Crystal record: PrGdS3 (Cmcm)

The starting structure is that of CeLuS3 (Cmcm), with Lu replaced by Gd, and Ce replaced by Pr.

Method
VASP relaxed the atoms and the lattice in PBE+U, with PBE PAW potentials (S, Pr_3, Gd), a 520 eV cutoff, Gaussian smearing of 0.05 eV, U = 6 eV on Gd f and 6×6×3 k-points along the computed cell's own vectors. The spins are collinear and spin–orbit coupling is left out, so no moment has an orbital part. An atom's moment is the part within a sphere round it, so the atoms' moments needn't add up to the cell's. In a test, a search of spin orders like the one below ended with antiparallel spins for three in four known antiferromagnets, and with parallel ones for seven in eight ferromagnets.

Computing times, on virtual CPUs of a shared Intel Xeon server
Method | k-points | Work | Runs | Total CPU time
PBE+U (VASP) | 6×6×3 | 1 cell of 10 atoms, relaxed | 6 | 14 h
A total includes any relaxation, mostly from another method's geometry, and further runs for band edges, spin states, other properties or references, whose cells and meshes can differ.

The 4f electrons of Pr are frozen in the core, as in Pr³⁺, so no computed moment includes theirs. By Hund's rules the free ion has 3.2 μB, from spin and orbit together, and a crystal's field can lower that. The PBE+U formation energy is against the pure elements, each relaxed by the same method. It includes the fitted corrections of Wang et al. (2021) that the Materials Project uses: −0.503 eV for each S. In a test on known compounds, such values lay typically 0.05 eV per atom from measured enthalpies, and over 0.18 in one case of ten. It doesn't show whether the crystal is stable against other compounds.

Results
Net spin moment of the 10-atom cell, without the 4f electrons of Pr: PBE+U gives 14.00 μB
Formation energy: PBE+U gives −2.343 eV/atom
Volume: PBE+U gives 24.76 Å³ per atom

In PBE+U the state given has parallel spins, and a gap at the computed k-points. Its spins started with sizes of 7 μB on Gd. The crystal was first relaxed from a start with parallel spins, and two other patterns of signs were then tried at that geometry. The first state is the one given. The nearest other had antiparallel spins that cancel, and lay within 1 meV per atom of Gd of it, above or below. So small a difference leaves the true order open. The relaxation kept the symmetry of the atoms and their starting spins. Any distortions of under 0.02 Å were then averaged out.

Structure
The crystal is orthorhombic (Cmcm). Its 10-atom cell in extended XYZ format, in Å:
10
Lattice="1.9758 -6.4693 0 1.9758 6.4693 0 0 0 9.6869" pbc="T T T"
S 1.976 -1.858 0.649
S 1.976 -1.858 4.195
S 1.976 1.858 5.492
S 1.976 1.858 9.038
S 1.976 5.264 7.265
S 1.976 -5.264 2.422
Pr 1.976 -3.205 7.265
Pr 1.976 3.205 2.422
Gd 0 0 0
Gd 0 0 4.843

Spin moments in μB, without the 4f electrons of Pr, in the same order of atoms:
PBE+U: −0.02 −0.02 −0.02 −0.02 −0.02 −0.02 0.00 0.00 6.86 6.86